Relaxed structures: ZnGeO3

In ZnGeO3, one Ge atom in 8 was replaced by Si or In. All runs used one cell of 40 atoms, in which the atoms and the lattice relaxed.

In substituting for Ge in ZnGeO3 (R-3), 1 in 8, spin-polarized, relaxed in PBEsol (GPAW):
{"group": "R3", "cell": {"a": 10.079, "c": 13.827}, "sites": [["Ge", "3a", 0, 0, 0.8447], ["Ge", "9b", 0, 0.5012, 0.1572], ["Ge", "9b", 0.168, 0.3389, 0.1783], ["In", "3a", 0, 0, 0.1426], ["O", "9b", 0.0066, 0.6884, 0.5762], ["O", "9b", 0.0115, 0.189, 0.5797], ["O", "9b", 0.0154, 0.1692, 0.2473], ["O", "9b", 0.0188, 0.3466, 0.093], ["O", "9b", 0.0309, 0.8289, 0.081], ["O", "9b", 0.1582, 0.1428, 0.7571], ["O", "9b", 0.1601, 0.6716, 0.0924], ["O", "9b", 0.1746, 0.0242, 0.912], ["Zn", "3a", 0, 0, 0.3588], ["Zn", "3a", 0, 0, 0.632], ["Zn", "9b", 0.0024, 0.5015, 0.632], ["Zn", "9b", 0.0066, 0.5023, 0.368]]}
